Relaxed structures: Fe3In

One point defect at a time was put into Fe3In: In vacancy; Fe-on-In antisite. The perfect cell has 24 atoms. Its lattice was held, and the atoms relaxed.

A neutral In vacancy in Fe3In (P63/mmc), 24-atom cell, spin-polarized, relaxed in r2SCAN (VASP):
{"group": "R32", "cell": {"a": 9.519, "c": 12.96}, "sites": [["Fe", "9d", 0, 0.8156, 0], ["Fe", "9e", 0, 0.5335, 0.5], ["Fe", "18f", 0.002, 0.8229, 0.3412], ["Fe", "18f", 0.0104, 0.5139, 0.1664], ["In", "6c", 0, 0, 0.1692], ["In", "9d", 0, 0.331, 0]]}

A neutral In vacancy in Fe3In (P63/mmc), 24-atom cell, spin-polarized, relaxed in PBEsol (VASP):
{"group": "R32", "cell": {"a": 9.329, "c": 12.674}, "sites": [["Fe", "9d", 0, 0.5294, 0], ["Fe", "9e", 0, 0.8135, 0.5], ["Fe", "18f", 0.0022, 0.8235, 0.8396], ["Fe", "18f", 0.0086, 0.5157, 0.6663], ["In", "6c", 0, 0, 0.3327], ["In", "9e", 0, 0.3312, 0.5]]}

A neutral Fe-on-In antisite in Fe3In (P63/mmc), 24-atom cell, spin-polarized, relaxed in r2SCAN (VASP):
{"group": "R32", "cell": {"a": 9.519, "c": 12.96}, "sites": [["Fe", "3b", 0, 0, 0.5], ["Fe", "9d", 0, 0.7733, 0], ["Fe", "9e", 0, 0.5181, 0.5], ["Fe", "18f", 0.0112, 0.5207, 0.1623], ["Fe", "18f", 0.0159, 0.8512, 0.3315], ["In", "6c", 0, 0, 0.1451], ["In", "9d", 0, 0.3212, 0]]}

A neutral Fe-on-In antisite in Fe3In (P63/mmc), 24-atom cell, spin-polarized, relaxed in PBEsol (VASP):
{"group": "R32", "cell": {"a": 9.329, "c": 12.674}, "sites": [["Fe", "3a", 0, 0, 0], ["Fe", "9d", 0, 0.5155, 0], ["Fe", "9e", 0, 0.7758, 0.5], ["Fe", "18f", 0.0108, 0.5217, 0.6616], ["Fe", "18f", 0.0118, 0.8467, 0.8317], ["In", "6c", 0, 0, 0.3532], ["In", "9e", 0, 0.3235, 0.5]]}
